Relaxed structures: SrTe

In SrTe, every Sr atom was replaced by Ca, Ba or Hg. Each began in the structure of SrTe, and the atoms and the lattice relaxed within its symmetry.

HgTe (Fm-3m), held on the lattice of SrTe, relaxed in PBEsol (Quantum ESPRESSO):
{"group": "Fm-3m", "cell": {"a": 6.6}, "sites": [["Hg", "4a", 0, 0, 0], ["Te", "4b", 0, 0, 0.5]]}
